Relaxed structures: MgCd2S3

In MgCd2S3, every S atom was replaced by O, Se or Te. Each began in the structure of MgCd2S3, and the atoms and the lattice relaxed within its symmetry.

MgCd2S3 (P-3m1), relaxed in PBEsol (VASP):
{"group": "P-3m1", "cell": {"a": 3.776, "c": 9.243}, "sites": [["Cd", "2d", "1/3", "2/3", 0.3291], ["Mg", "1a", 0, 0, 0], ["S", "1b", 0, 0, 0.5], ["S", "2d", "1/3", "2/3", 0.8431]]}

MgCd2S3 (P-3m1), relaxed in LDA (GPAW):
{"group": "P-3m1", "cell": {"a": 3.732, "c": 9.125}, "sites": [["Cd", "2d", "1/3", "2/3", 0.3295], ["Mg", "1a", 0, 0, 0], ["S", "1b", 0, 0, 0.5], ["S", "2d", "1/3", "2/3", 0.842]]}

MgCd2S3 (P-3m1), relaxed in PBEsol+D3 (SIESTA):
{"group": "P-3m1", "cell": {"a": 3.762, "c": 9.201}, "sites": [["Cd", "2d", "1/3", "2/3", 0.3297], ["Mg", "1a", 0, 0, 0], ["S", "1b", 0, 0, 0.5], ["S", "2d", "1/3", "2/3", 0.8422]]}

MgCd2O3 (P-3m1), relaxed in LDA (GPAW):
{"group": "P-3m1", "cell": {"a": 3.152, "c": 7.883}, "sites": [["Cd", "2d", "1/3", "2/3", 0.3232], ["Mg", "1a", 0, 0, 0], ["O", "1b", 0, 0, 0.5], ["O", "2d", "1/3", "2/3", 0.858]]}

MgCd2Se3 (P-3m1), relaxed in PBEsol (VASP):
{"group": "P-3m1", "cell": {"a": 3.949, "c": 9.663}, "sites": [["Cd", "2d", "1/3", "2/3", 0.33], ["Mg", "1a", 0, 0, 0], ["Se", "1b", 0, 0, 0.5], ["Se", "2d", "1/3", "2/3", 0.8411]]}

MgCd2Se3 (P-3m1), relaxed in LDA (GPAW):
{"group": "P-3m1", "cell": {"a": 3.9, "c": 9.534}, "sites": [["Cd", "2d", "1/3", "2/3", 0.3304], ["Mg", "1a", 0, 0, 0], ["Se", "1b", 0, 0, 0.5], ["Se", "2d", "1/3", "2/3", 0.8401]]}

MgCd2Se3 (P-3m1), relaxed in PBEsol+D3 (SIESTA):
{"group": "P-3m1", "cell": {"a": 3.929, "c": 9.605}, "sites": [["Cd", "2d", "1/3", "2/3", 0.3305], ["Mg", "1a", 0, 0, 0], ["Se", "1b", 0, 0, 0.5], ["Se", "2d", "1/3", "2/3", 0.8398]]}

MgCd2Te3 (P-3m1), unstable to distortion according to a learned potential, relaxed in LDA (GPAW):
{"group": "P-3m1", "cell": {"a": 4.169, "c": 10.239}, "sites": [["Cd", "2d", "1/3", "2/3", 0.332], ["Mg", "1a", 0, 0, 0], ["Te", "1b", 0, 0, 0.5], ["Te", "2d", "1/3", "2/3", 0.8365]]}

MgCd2Se3 (P-3m1), held on the lattice of MgCd2S3, relaxed in PBEsol (VASP):
{"group": "P-3m1", "cell": {"a": 3.776, "c": 9.243}, "sites": [["Cd", "2d", "1/3", "2/3", 0.3288], ["Mg", "1a", 0, 0, 0], ["Se", "1b", 0, 0, 0.5], ["Se", "2d", "1/3", "2/3", 0.8437]]}

MgCd2Se3 (P-3m1), held on the lattice of MgCd2S3, relaxed in LDA (GPAW):
{"group": "P-3m1", "cell": {"a": 3.731, "c": 9.124}, "sites": [["Cd", "2d", "1/3", "2/3", 0.329], ["Mg", "1a", 0, 0, 0], ["Se", "1b", 0, 0, 0.5], ["Se", "2d", "1/3", "2/3", 0.843]]}
